Relaxed structures: Nb3Au2

In Nb3Au2, one Au atom in 10 was replaced by Co or Ge. All runs used one cell of 25 atoms, in which the atoms and the lattice relaxed.

Nb3Au2 (I4/mmm), relaxed in vdW-DF3-opt1 (Quantum ESPRESSO):
{"group": "I4/mmm", "cell": {"a": 3.384, "c": 15.227}, "sites": [["Au", "4e", 0, 0, 0.1993], ["Nb", "2a", 0, 0, 0], ["Nb", "4e", 0, 0, 0.4002]]}

Co substituting for Au in Nb3Au2 (I4/mmm), 1 in 10, relaxed in r2SCAN (our DFT code):
{"group": "I4", "cell": {"a": 7.561, "c": 15.274}, "sites": [["Au", "2a", 0, 0, 0.2005], ["Au", "8c", 0.0921, 0.3043, 0.3], ["Au", "8c", 0.0989, 0.2842, 0.701], ["Co", "2a", 0, 0, 0.8159], ["Nb", "2a", 0, 0, 0.0041], ["Nb", "2a", 0, 0, 0.3982], ["Nb", "2a", 0, 0, 0.5971], ["Nb", "8c", 0.0967, 0.3032, 0.1007], ["Nb", "8c", 0.0973, 0.2846, 0.8955], ["Nb", "8c", 0.0994, 0.3008, 0.4988]]}

Co substituting for Au in Nb3Au2 (I4/mmm), 1 in 10, relaxed in PBEsol (our DFT code):
{"group": "I4", "cell": {"a": 7.498, "c": 15.146}, "sites": [["Au", "2a", 0, 0, 0.2007], ["Au", "8c", 0.0919, 0.3044, 0.2997], ["Au", "8c", 0.0991, 0.2839, 0.7013], ["Co", "2a", 0, 0, 0.8145], ["Nb", "2a", 0, 0, 0.0039], ["Nb", "2a", 0, 0, 0.3984], ["Nb", "2a", 0, 0, 0.5969], ["Nb", "8c", 0.0966, 0.3033, 0.1007], ["Nb", "8c", 0.0976, 0.285, 0.8958], ["Nb", "8c", 0.0994, 0.3009, 0.4987]]}

Co substituting for Au in Nb3Au2 (I4/mmm), 1 in 10, relaxed in vdW-DF3-opt1 (Quantum ESPRESSO):
{"group": "I4", "cell": {"a": 7.523, "c": 15.189}, "sites": [["Au", "2a", 0, 0, 0.2003], ["Au", "8c", 0.0913, 0.3045, 0.3], ["Au", "8c", 0.099, 0.283, 0.7012], ["Co", "2a", 0, 0, 0.8156], ["Nb", "2a", 0, 0, 0.004], ["Nb", "2a", 0, 0, 0.3986], ["Nb", "2a", 0, 0, 0.5963], ["Nb", "8c", 0.0964, 0.3036, 0.1005], ["Nb", "8c", 0.0975, 0.2843, 0.8959], ["Nb", "8c", 0.0996, 0.301, 0.4987]]}

Co substituting for Au in Nb3Au2 (I4/mmm), 1 in 10, relaxed in HSE06 (our DFT code):
{"group": "I4", "cell": {"a": 7.527, "c": 15.274}, "sites": [["Au", "2a", 0, 0, 0.2008], ["Au", "8c", 0.0917, 0.3044, 0.3], ["Au", "8c", 0.0992, 0.2843, 0.7009], ["Co", "2a", 0, 0, 0.8176], ["Nb", "2a", 0, 0, 0.0051], ["Nb", "2a", 0, 0, 0.3986], ["Nb", "2a", 0, 0, 0.5964], ["Nb", "8c", 0.0966, 0.3032, 0.1001], ["Nb", "8c", 0.097, 0.2836, 0.8957], ["Nb", "8c", 0.0994, 0.3007, 0.4987]]}

Ge substituting for Au in Nb3Au2 (I4/mmm), 1 in 10, relaxed in r2SCAN (our DFT code):
{"group": "I4", "cell": {"a": 7.606, "c": 15.251}, "sites": [["Au", "2a", 0, 0, 0.1975], ["Au", "8c", 0.0939, 0.2991, 0.2998], ["Au", "8c", 0.1001, 0.2929, 0.7009], ["Ge", "2a", 0, 0, 0.8102], ["Nb", "2a", 0, 0, 0.3996], ["Nb", "2a", 0, 0, 0.5965], ["Nb", "2a", 0, 0, 0.9987], ["Nb", "8c", 0.0953, 0.3025, 0.1003], ["Nb", "8c", 0.0991, 0.2995, 0.4997], ["Nb", "8c", 0.1002, 0.2996, 0.8987]]}

Ge substituting for Au in Nb3Au2 (I4/mmm), 1 in 10, relaxed in PBEsol (our DFT code):
{"group": "I4", "cell": {"a": 7.543, "c": 15.118}, "sites": [["Au", "2a", 0, 0, 0.1979], ["Au", "8c", 0.0944, 0.2993, 0.2995], ["Au", "8c", 0.0997, 0.2927, 0.7013], ["Ge", "2a", 0, 0, 0.8083], ["Nb", "2a", 0, 0, 0.3994], ["Nb", "2a", 0, 0, 0.5964], ["Nb", "2a", 0, 0, 0.9985], ["Nb", "8c", 0.0959, 0.3023, 0.1004], ["Nb", "8c", 0.0993, 0.2996, 0.4998], ["Nb", "8c", 0.1003, 0.2996, 0.8989]]}

Ge substituting for Au in Nb3Au2 (I4/mmm), 1 in 10, relaxed in vdW-DF3-opt1 (Quantum ESPRESSO):
{"group": "I4", "cell": {"a": 7.568, "c": 15.164}, "sites": [["Au", "2a", 0, 0, 0.1976], ["Au", "8c", 0.094, 0.2994, 0.2998], ["Au", "8c", 0.0997, 0.2921, 0.701], ["Ge", "2a", 0, 0, 0.8096], ["Nb", "2a", 0, 0, 0.3997], ["Nb", "2a", 0, 0, 0.5958], ["Nb", "2a", 0, 0, 0.9989], ["Nb", "8c", 0.0956, 0.3026, 0.1001], ["Nb", "8c", 0.0993, 0.2997, 0.4997], ["Nb", "8c", 0.1002, 0.299, 0.899]]}

Ge substituting for Au in Nb3Au2 (I4/mmm), 1 in 10, relaxed in HSE06 (our DFT code):
{"group": "I4", "cell": {"a": 7.565, "c": 15.27}, "sites": [["Au", "2a", 0, 0, 0.1975], ["Au", "8c", 0.0937, 0.2991, 0.2998], ["Au", "8c", 0.0998, 0.2919, 0.7012], ["Ge", "2a", 0, 0, 0.8103], ["Nb", "2a", 0, 0, 0.4004], ["Nb", "2a", 0, 0, 0.5953], ["Nb", "2a", 0, 0, 0.9986], ["Nb", "8c", 0.0951, 0.3023, 0.0994], ["Nb", "8c", 0.0991, 0.2995, 0.4997], ["Nb", "8c", 0.1, 0.3001, 0.8994]]}
